Relaxed structures: MgCuClBr3

Sheets with different numbers of (100) layers were taken from layered MgCuClBr3, stacked as in the bulk. Indices refer to the conventional cell of the ordered crystal (Cm). Each sheet stands free in vacuum, and its atoms and in-plane lattice relaxed.

MgCuClBr3 (Cm), spin-polarized, relaxed in PBE+D3(BJ) (VASP):
{"group": "Cm", "cell": {"a": 13.558, "b": 3.609, "c": 6.607, "beta": 116.31}, "sites": [["Br", "2a", 0.1185, 0, 0.4695], ["Br", "2a", 0.3746, 0, 0.0325], ["Br", "2a", 0.3829, 0.5, 0.5421], ["Cl", "2a", 0.1209, 0.5, 0.9706], ["Cu", "2a", 0.4937, 0, 0.4814], ["Mg", "2a", 0.0093, 0, 0.0038]]}

A sheet of MgCuClBr3 (Cm), 1 layer, spin-polarized, relaxed in PBE+D3(BJ) (VASP):
6
Lattice="3.6003 0 0 0 6.6443 0 0 0 15.9946" pbc="T T F"
Cl 1.8 0.884 6.474
Br 0 4.229 6.536
Mg 0 0.028 7.857
Cu 1.8 3.414 8.045
Br 0 2.348 9.381
Br 1.8 5.708 9.527

A sheet of MgCuClBr3 (Cm), 2 layers, spin-polarized, relaxed in PBE+D3(BJ) (VASP):
12
Lattice="3.5997 0 0 0 6.6344 0 0 0 22.0417" pbc="T T F"
Cl 1.8 0.897 6.433
Br 0 4.215 6.498
Mg 0 0.027 7.807
Cu 1.8 3.407 8.019
Br 0 2.333 9.354
Br 1.8 5.682 9.461
Br 1.8 1.23 12.617
Cl 0 4.523 12.578
Mg 1.8 3.661 13.952
Cu 0 0.408 14.124
Br 1.8 5.98 15.465
Br 0 2.689 15.615
